Relaxed structures: Tl2CuCl2Br2

Biaxial strain was applied to Tl2CuCl2Br2 in the (110) plane. Positive strain is tensile. Indices refer to the conventional cell of the ordered crystal (I4/mmm). The atoms and the rest of the lattice relaxed, so that the only stress is the imposed one.

Tl2CuCl2Br2 (I4/mmm), -1% biaxial strain in the (110) plane, relaxed in r2SCAN (VASP):
{"group": "Fmmm", "cell": {"a": 6.802, "b": 6.912, "c": 16.099}, "sites": [["Br", "8i", 0, 0, 0.1594], ["Cl", "8e", 0.25, 0.25, 0], ["Cu", "4a", 0, 0, 0], ["Tl", "8i", 0, 0, 0.3613]]}

Tl2CuCl2Br2 (I4/mmm), -1% biaxial strain in the (110) plane, relaxed in PBEsol (VASP):
{"group": "Fmmm", "cell": {"a": 6.697, "b": 6.812, "c": 15.761}, "sites": [["Br", "8i", 0, 0, 0.1607], ["Cl", "8e", 0.25, 0.25, 0], ["Cu", "4a", 0, 0, 0], ["Tl", "8i", 0, 0, 0.3614]]}

Tl2CuCl2Br2 (I4/mmm), +1% biaxial strain in the (110) plane, relaxed in r2SCAN (VASP):
{"group": "Fmmm", "cell": {"a": 6.833, "b": 6.94, "c": 16.425}, "sites": [["Br", "8i", 0, 0, 0.1572], ["Cl", "8e", 0.25, 0.25, 0], ["Cu", "4a", 0, 0, 0], ["Tl", "8i", 0, 0, 0.3617]]}

Tl2CuCl2Br2 (I4/mmm), +1% biaxial strain in the (110) plane, relaxed in PBEsol (VASP):
{"group": "Fmmm", "cell": {"a": 6.722, "b": 6.832, "c": 16.08}, "sites": [["Br", "8i", 0, 0, 0.1587], ["Cl", "8e", 0.25, 0.25, 0], ["Cu", "4a", 0, 0, 0], ["Tl", "8i", 0, 0, 0.3613]]}

Tl2CuCl2Br2 (I4/mmm), +2% biaxial strain in the (110) plane, relaxed in r2SCAN (VASP):
{"group": "Fmmm", "cell": {"a": 6.808, "b": 7.008, "c": 16.587}, "sites": [["Br", "8i", 0, 0, 0.1557], ["Cl", "8e", 0.25, 0.25, 0], ["Cu", "4a", 0, 0, 0], ["Tl", "8i", 0, 0, 0.3626]]}

Tl2CuCl2Br2 (I4/mmm), +2% biaxial strain in the (110) plane, relaxed in PBEsol (VASP):
{"group": "Fmmm", "cell": {"a": 6.687, "b": 6.9, "c": 16.239}, "sites": [["Br", "8i", 0, 0, 0.1575], ["Cl", "8e", 0.25, 0.25, 0], ["Cu", "4a", 0, 0, 0], ["Tl", "8i", 0, 0, 0.3616]]}

Tl2CuCl2Br2 (I4/mmm), +2% biaxial strain in the (110) plane, other dimensions held, relaxed in r2SCAN (VASP):
{"group": "Fmmm", "cell": {"a": 6.871, "b": 7.008, "c": 16.587}, "sites": [["Br", "8i", 0, 0, 0.1548], ["Cl", "8e", 0.25, 0.25, 0], ["Cu", "4a", 0, 0, 0], ["Tl", "8i", 0, 0, 0.3634]]}

Tl2CuCl2Br2 (I4/mmm), +2% biaxial strain in the (110) plane, other dimensions held, relaxed in PBEsol (VASP):
{"group": "Fmmm", "cell": {"a": 6.765, "b": 6.9, "c": 16.239}, "sites": [["Br", "8i", 0, 0, 0.1565], ["Cl", "8e", 0.25, 0.25, 0], ["Cu", "4a", 0, 0, 0], ["Tl", "8i", 0, 0, 0.3626]]}
